Orthorhombic ZnSnO2 from first principles

ZnSnO2 was built from MgSnO2 (Imma; itself made from SnO by substitution) by replacing Mg by Zn.

How was it computed?
PBE+D3(BJ): plane-wave DFT (VASP), gave the structure
mBJ: DFT with a model potential (VASP), at the PBE+D3(BJ) geometry
SevenNet-0+D3(BJ): machine-learned potential, relaxed for itself

Computing times, on virtual CPUs of a shared server
Method | k-points | One run
PBE+D3(BJ) (VASP) | 7×7×7 | 5.5 min on 1 CPU
mBJ (VASP) | 7×7×7 | 4.3 min on 2 CPUs
SevenNet-0+D3(BJ) | n/a | under 1 s on 1 CPU
One run is the wall time to compute the 8-atom cell from scratch, at fixed geometry with those k-points, plus any analysis of its bands, orbitals and charges, which differs between methods.

A machine-learned potential finds that this structure, once disturbed, distorts and gains at least 113 meV per atom. In PBE+D3(BJ), the conduction edge lies off the points of symmetry and was only roughly located, which at times puts the electron mass 10% or more off. In PBE+D3(BJ), the valence edge lies off the points of symmetry and was only roughly located, which at times puts the hole mass 10% or more off.

Where are the atoms?
data_ZnSnO2
_symmetry_space_group_name_H-M 'Imma'
_symmetry_Int_Tables_number 74
_cell_length_a 5.509
_cell_length_b 5.585
_cell_length_c 8.742
_cell_angle_alpha 90
_cell_angle_beta 90
_cell_angle_gamma 90
loop_
_atom_site_label
_atom_site_fract_x
_atom_site_fract_y
_atom_site_fract_z
O1 0.25 0.0069 0.75
Zn1 0 0.25 0.2084
Sn1 0 0.25 0.6211

Zn has 4 O at 2.02 Å; Sn has 4 O at 2.24 Å.

What does the calculation predict?
Property | Method and value
Band gap (eV) | PBE+D3(BJ) gives 1.30, mBJ gives 1.99
Formation energy (eV/atom) | PBE+D3(BJ) gives −1.179, SevenNet-0+D3(BJ) gives −1.227
Volume per atom (Å³) | PBE+D3(BJ) gives 16.81, SevenNet-0+D3(BJ) gives 15.95
Harmonic-mean electron mass (m_e) | PBE+D3(BJ) gives 0.239
Harmonic-mean hole mass (m_e) | PBE+D3(BJ) gives 1.01
Highest TO phonon at Γ (cm⁻¹) | PBE+D3(BJ) gives 541, SevenNet-0+D3(BJ) gives 501

In PBE+D3(BJ) the gap is indirect; the valence edge is mainly Sn s and O p; the conduction edge is mainly Sn p and O s.

What is known of its stability?
At 0 K, PBE+D3(BJ) finds it unstable, with imaginary vibration at the zone centre (down to 101i cm⁻¹).